Computed properties of Mn4PdNi (Amm2)

This crystal was built from Co4PdNi (Amm2; itself made from Co by substitution) by replacing Co by Mn.

r2SCAN: meta-GGA DFT (VASP), gave the structure
PBEsol: plane-wave DFT (VASP), relaxed for itself
MACE-MPA-0: machine-learned potential, relaxed for itself

Computing times, on virtual CPUs of a shared Intel Xeon server
Method | k-points | One run
r2SCAN (VASP) | 15×10×15 | not given
PBEsol (VASP) | 15×10×15 | not given
MACE-MPA-0 | n/a | under 1 s on 1 CPU
PBEsol+DMFT (w2dynamics) | 14×10×14 | 15 min on 16 CPUs
One run is the wall time to compute the 6-atom cell from scratch, at fixed geometry with those k-points, plus any analysis of its bands, orbitals and charges, which differs between methods. DMFT's k-points and times are for primitive cells, which can have fewer atoms, and one run covers its bands and all the iterations of its loop.

The properties listed below are for a state with no moment on Mn or Ni. The formation energy's elemental references include antiferromagnetic fcc Mn. The density of states is a broadened average over interpolated bands, and can be 20% or more from the value at the Fermi level itself.

The crystal is orthorhombic (Amm2). Its primitive cell in JSON:
{"lattice_angstrom": [[0.0, -2.5453, 0.0], [3.9612, 0.0, 0.0], [0.0, 1.2726, 6.6569]], "species": ["Mn", "Mn", "Mn", "Mn", "Ni", "Pd"], "fractional": [[0.4368, 0.0, 0.8737], [0.886, 0.5, 0.7719], [0.7855, 0.0, 0.571], [0.232, 0.5, 0.464], [0.5481, 0.5, 0.0962], [0.1116, 0.0, 0.2232]]}

Property | r2SCAN | PBEsol | MACE-MPA-0
Formation energy (eV/atom) | 0.416 | 0.019 | 0.023
Volume per atom (Å³) | 11.19 | 11.03 | 12.25
Bulk modulus (GPa) | n/a | n/a | 92
Density of states at E_F (states/eV per atom) | 1.13 | 1.18 | n/a

It has no band gap in r2SCAN, and the states at the Fermi level are mainly Mn d. Dynamical mean-field theory (PBEsol+DMFT in w2dynamics; U = 6 eV and J = 0.76 eV on Mn d; U = 8.5 eV and J = 0.93 eV on Ni d; U = 5.1 eV and J = 0.7 eV on Pd d) describes the paramagnet at 600 K. Such results depend on U and J. The paramagnet is a Fermi liquid. It has a mass enhancement of 1.8 and unscreened d moments of up to 1.0 μB.

At 0 K, MACE-MPA-0 finds no imaginary vibration in a supercell of 48 atoms. In r2SCAN it is unstable against its elements.